Relaxed structures: ZrIr3

In ZrIr3, every Ir atom was replaced by Al or Hg. Each began in the structure of ZrIr3, and the atoms and the lattice relaxed within its symmetry.

ZrIr3 (Pm-3m), relaxed in LDA (Quantum ESPRESSO):
{"group": "Pm-3m", "cell": {"a": 3.91}, "sites": [["Ir", "3c", 0, 0.5, 0.5], ["Zr", "1a", 0, 0, 0]]}

ZrHg3 (Pm-3m), relaxed in PBEsol (VASP):
{"group": "Pm-3m", "cell": {"a": 4.37}, "sites": [["Hg", "3c", 0, 0.5, 0.5], ["Zr", "1a", 0, 0, 0]]}

ZrHg3 (Pm-3m), relaxed in LDA (Quantum ESPRESSO):
{"group": "Pm-3m", "cell": {"a": 4.321}, "sites": [["Hg", "3c", 0, 0.5, 0.5], ["Zr", "1a", 0, 0, 0]]}

ZrAl3 (Pm-3m), held on the lattice of ZrIr3, relaxed in PBEsol (VASP):
{"group": "Pm-3m", "cell": {"a": 3.935}, "sites": [["Al", "3c", 0, 0.5, 0.5], ["Zr", "1a", 0, 0, 0]]}

ZrAl3 (Pm-3m), held on the lattice of ZrIr3, relaxed in LDA (Quantum ESPRESSO):
{"group": "Pm-3m", "cell": {"a": 3.91}, "sites": [["Al", "3c", 0, 0.5, 0.5], ["Zr", "1a", 0, 0, 0]]}
